MgPt4AgSb (P4/mmm)

This crystal was derived from MgPt4PdSb (P4/mmm) by replacing Pd by Ag.

Method
The geometry is from r2SCAN (our DFT code, 500 eV cutoff) under symmetry constraints. Values from the hybrid HSE06 (our DFT code) and PBEsol (our DFT code) follow a separate relaxation.

Computing times, on virtual CPUs of a shared AMD EPYC server
Method | k-points | One run
r2SCAN (our DFT code) | 9×9×5 | 42 s on 1 CPU
PBEsol (our DFT code) | 9×9×5 | 26 s on 1 CPU
r2SCAN+SOC (our DFT code) | 9×9×5 | 70 s on 1 CPU
MS-B86bl (VASP) | 9×9×5 | not given
HSE06 (our DFT code) | 7×7×4 | 33 s on 4 CPUs
HSE12+SOC (our DFT code) | 7×7×4 | 96 s on 12 CPUs
One run is the wall time to compute the 7-atom cell from scratch, at fixed geometry with those k-points, plus any analysis of its bands, orbitals and charges, which differs between methods.

The resistivity is only the part that phonons cause in a perfect, ordered crystal, by the Boltzmann equation with harmonic phonons and no thermal expansion. In tests, half of 74 compounds measured 1.1 to 2 times r2SCAN's value, or 1.2 to 2.1 times PBEsol's, in part from their defects. A quarter measured more, carbides often several times as much, and a few about a third less than was computed. Spin-orbit coupling is left out, and can matter with Pt: in tests with Ta, W, Re, Ir and Pt, leaving it out put the resistivity 4 to 36% low. The mean over directions is the inverse of the mean conductivity, and is near a polycrystal's value. HSE06 tends to make a metal's bands too wide and its moments too large, so a GGA is often nearer to measurement.

Structure
data_MgPt4AgSb
_symmetry_space_group_name_H-M 'P4/mmm'
_symmetry_Int_Tables_number 123
_cell_length_a 4.022
_cell_length_b 4.022
_cell_length_c 7.457
_cell_angle_alpha 90
_cell_angle_beta 90
_cell_angle_gamma 90
loop_
_atom_site_label
_atom_site_fract_x
_atom_site_fract_y
_atom_site_fract_z
Mg1 0 0 0
Ag1 0.5 0.5 0
Sb1 0.5 0.5 0.5
Pt1 0 0.5 0.2639

Stability
At 0 K, r2SCAN finds no imaginary vibration in a supercell of 126 atoms.

Properties
Property | Method and value
Formation energy (eV/atom) | r2SCAN gives −0.447, HSE06 gives −0.546, PBEsol gives −0.394
Volume per atom (Å³) | r2SCAN gives 17.23, HSE06 gives 17.14, PBEsol gives 16.96
Resistivity from phonons at 300 K (mean over directions), in μΩ cm | r2SCAN gives 7.52, PBEsol gives 7.48
Bulk modulus (GPa) | HSE06 gives 165, PBEsol gives 173

It has no band gap in r2SCAN. It has none in HSE06 or HSE12+SOC either.